Relaxed structures: Sc5S2

Films of Sc5S2 with (001) faces were cut to different thicknesses. Each has the bulk's composition, and bare surfaces. The in-plane lattice was held at the bulk's, and all atoms relaxed.

The (001) surface of Sc5S2 (C2/c), 6.2 Å film, relaxed in r2SCAN:
14
Lattice="6.0669 0 0 -3.0334 7.4732 0 0 0 18.2146" pbc="T T F"
Sc 0.747 5.873 6.618
S 4.951 0.884 6.658
Sc 3.66 3.445 7.145
Sc -2.297 6.766 7.586
Sc 0.621 2.573 7.846
S 2.113 4.963 8.533
Sc 3.406 0.769 8.766
Sc -0.372 4.976 9.448
S 0.92 0.783 9.681
Sc 2.412 3.172 10.369
Sc 2.297 6.452 10.629
Sc -0.626 2.301 11.069
S -1.917 4.861 11.557
Sc -0.747 7.346 11.596

The (001) surface of Sc5S2 (C2/c), 6.2 Å film, relaxed in PBEsol:
14
Lattice="5.9663 0 0 -2.9831 7.3395 0 0 0 18.2146" pbc="T T F"
S 4.881 0.919 6.656
Sc 0.757 5.831 6.658
Sc 3.626 3.359 7.13
Sc -2.267 6.668 7.642
Sc 0.62 2.554 7.837
S 2.069 4.789 8.516
Sc 3.386 0.743 8.789
Sc -0.403 4.9 9.425
S 0.915 0.853 9.699
Sc 2.364 3.089 10.378
Sc 2.267 6.314 10.573
Sc -0.643 2.284 11.084
S -1.898 4.723 11.559
Sc -0.757 7.151 11.557

The (001) surface of Sc5S2 (C2/c), 9.3 Å film, relaxed in r2SCAN:
21
Lattice="6.0669 0 0 -3.0334 7.4732 0 0 0 21.3208" pbc="T T F"
S 4.961 0.909 6.614
Sc 0.588 5.762 6.593
Sc 3.683 3.492 7.164
Sc -2.376 6.76 7.561
Sc 0.62 2.581 7.79
S 2.024 4.928 8.516
Sc 3.383 0.72 8.63
Sc -0.381 5.028 9.529
S 1.025 0.737 9.714
Sc 2.287 3.115 10.37
Sc 2.396 6.393 10.66
Sc -0.747 2.198 10.951
S 4.058 4.576 11.607
Sc 2.652 0.285 11.792
Sc 0.35 4.593 12.691
S 5.058 0.385 12.805
Sc 3.654 2.732 13.53
Sc -2.376 6.026 13.76
Sc 0.65 1.821 14.157
S 1.928 4.404 14.707
Sc 0.588 7.024 14.728

The (001) surface of Sc5S2 (C2/c), 9.3 Å film, relaxed in PBEsol:
21
Lattice="5.9663 0 0 -2.9831 7.3395 0 0 0 21.3208" pbc="T T F"
S 4.871 0.91 6.618
Sc 0.644 5.74 6.621
Sc 3.596 3.389 7.162
Sc -2.34 6.636 7.602
Sc 0.591 2.548 7.817
S 1.97 4.797 8.526
Sc 3.368 0.689 8.686
Sc -0.419 4.943 9.525
S 1.008 0.755 9.698
Sc 2.26 3.056 10.365
Sc 2.362 6.279 10.66
Sc -0.724 2.162 10.956
S 3.991 4.463 11.623
Sc 2.564 0.275 11.795
Sc 0.384 4.529 12.635
S 4.953 0.421 12.795
Sc 3.574 2.67 13.504
Sc -2.34 5.922 13.719
Sc 0.613 1.829 14.159
S 1.888 4.308 14.703
Sc 0.644 6.817 14.7

The (001) surface of Sc5S2 (C2/c), 15.5 Å film, relaxed in r2SCAN:
35
Lattice="6.0669 0 0 -3.0334 7.4732 0 0 0 27.5333" pbc="T T F"
S 4.984 0.89 6.586
Sc 0.632 5.771 6.579
Sc 3.698 3.489 7.138
Sc -2.35 6.752 7.553
Sc 0.64 2.58 7.757
S 2.05 4.914 8.501
Sc 3.402 0.731 8.603
Sc -0.363 5.012 9.499
S 1.024 0.749 9.673
Sc 2.286 3.114 10.37
Sc 2.412 6.376 10.644
Sc -0.754 2.18 10.904
S 4.085 4.539 11.587
Sc 2.642 0.231 11.683
Sc 0.32 4.638 12.715
S 4.961 0.336 12.806
Sc 3.745 2.708 13.525
Sc 3.601 5.961 13.767
Sc 0.712 1.741 14.008
S 1.927 4.112 14.728
Sc 0.32 7.284 14.819
Sc -0.391 4.218 15.85
S -1.982 7.383 15.946
Sc 2.28 2.269 16.629
Sc 2.412 5.547 16.889
Sc 5.319 1.335 17.164
S 4.057 3.7 17.86
Sc -0.363 6.91 18.034
Sc 0.368 3.718 18.93
S 2.05 7.008 19.032
Sc 3.673 1.869 19.776
Sc 3.717 5.171 19.98
Sc 0.665 0.96 20.395
S 1.951 3.559 20.947
Sc 0.632 6.151 20.955

The (001) surface of Sc5S2 (C2/c), 15.5 Å film, relaxed in PBEsol:
35
Lattice="5.9663 0 0 -2.9831 7.3395 0 0 0 27.5333" pbc="T T F"
S 4.898 0.904 6.617
Sc 0.681 5.744 6.63
Sc 3.633 3.387 7.163
Sc -2.312 6.631 7.614
Sc 0.624 2.549 7.798
S 2.006 4.777 8.531
Sc 3.384 0.698 8.684
Sc -0.386 4.93 9.515
S 1.004 0.784 9.675
Sc 2.256 3.06 10.404
Sc 2.385 6.262 10.657
Sc -0.735 2.15 10.938
S 4.04 4.459 11.621
Sc 2.535 0.21 11.703
Sc 0.36 4.564 12.712
S 4.846 0.343 12.786
Sc 3.653 2.654 13.515
Sc 3.512 5.854 13.767
Sc 0.67 1.716 14.018
S 1.863 4.026 14.747
Sc 0.36 7.145 14.821
Sc -0.448 4.16 15.83
S -1.926 7.25 15.913
Sc 2.248 2.219 16.595
Sc 2.385 5.447 16.876
Sc 5.239 1.309 17.129
S 3.987 3.585 17.858
Sc -0.386 6.779 18.018
Sc 0.401 3.671 18.849
S 2.006 6.932 19.002
Sc 3.607 1.821 19.736
Sc 3.654 5.078 19.92
Sc 0.65 0.982 20.37
S 1.915 3.465 20.916
Sc 0.681 5.965 20.903
